Crystal record: GdMn4Cu3O12 (Im-3)

The starting structure is Materials Project mp-1181730.

Method
VASP relaxed the atoms and the lattice in PBE+U, with PBE PAW potentials (O, Mn_pv, Cu, Gd), a 520 eV cutoff, Gaussian smearing of 0.05 eV, U = 3.9 eV on Mn d, U = 6 eV on Gd f and 4×4×4 k-points along the computed cell's own vectors. The spins are collinear and spin–orbit coupling is left out, so no moment has an orbital part. An atom's moment is the part within a sphere round it, so the atoms' moments needn't add up to the cell's. In a test, such moments on V to Ni lay typically 0.2 to 0.4 μB from measured ordered moments. In a test, a search of spin orders like the one below ended with antiparallel spins for three in four known antiferromagnets, and with parallel ones for seven in eight ferromagnets.

Computing times, on virtual CPUs of a shared Intel Xeon server
Method | k-points | Work | Runs | Total CPU time
PBE+U (VASP) | 4×4×4 | 1 cell of 20 atoms, relaxed | 7 | 3.7 h
A total includes any relaxation, mostly from another method's geometry, and further runs for band edges, spin states, other properties or references, whose cells and meshes can differ.

The PBE+U formation energy is against the pure elements, each relaxed by the same method but with no U on Mn. It includes the fitted corrections of Wang et al. (2021) that the Materials Project uses: −0.687 eV for each O and −1.668 eV for each Mn. In a test on known compounds, such values lay typically 0.05 eV per atom from measured enthalpies, and over 0.18 in one case of ten. It doesn't show whether the crystal is stable against other compounds.

Structure
The crystal is cubic (Im-3). Its 20-atom cell in JSON:
{"lattice_angstrom": [[-3.7146, 3.7146, 3.7146], [3.7146, -3.7146, 3.7146], [3.7146, 3.7146, -3.7146]], "species": ["O", "O", "O", "O", "O", "O", "O", "O", "O", "O", "O", "O", "Mn", "Mn", "Mn", "Mn", "Cu", "Cu", "Cu", "Gd"], "fractional": [[0.1704, 0.8663, 0.6959], [0.3041, 0.1704, 0.4745], [0.6959, 0.8296, 0.5255], [0.4745, 0.3041, 0.1704], [0.8663, 0.6959, 0.1704], [0.1704, 0.4745, 0.3041], [0.1337, 0.3041, 0.8296], [0.5255, 0.6959, 0.8296], [0.6959, 0.1704, 0.8663], [0.3041, 0.8296, 0.1337], [0.8296, 0.5255, 0.6959], [0.8296, 0.1337, 0.3041], [0.5, 0.5, 0.5], [0.5, 0.0, 0.0], [0.0, 0.0, 0.5], [0.0, 0.5, 0.0], [0.0, 0.5, 0.5], [0.5, 0.5, 0.0], [0.5, 0.0, 0.5], [0.0, 0.0, 0.0]]}

Spin moments in μB, in the same order of atoms:
PBE+U: −0.07 −0.07 −0.07 −0.07 −0.07 −0.07 −0.07 −0.07 −0.07 −0.07 −0.07 −0.07 3.74 3.74 3.74 3.74 0.02 0.02 0.02 −6.84

Results
Property | Method and value
Net spin moment of the 20-atom cell | PBE+U gives 7.46 μB
Formation energy | PBE+U gives −1.836 eV/atom
Volume | PBE+U gives 10.25 Å³ per atom

In PBE+U the state given has antiparallel spins that don't cancel, and no gap or one of under 0.1 eV. Its spins started with sizes of 5 μB on Mn and 7 μB on Gd. The crystal was first relaxed from a start with parallel spins, and two other patterns of signs were then tried at that geometry. The lower lay 1 meV per atom of Gd or Mn below the first state, so it was relaxed in its turn and is the one given. The first had parallel spins, with a net moment of 22.94 μB for this cell. So small a difference leaves the true order open. The relaxation kept the symmetry of the atoms and their starting spins. Any distortions of under 0.02 Å were then averaged out.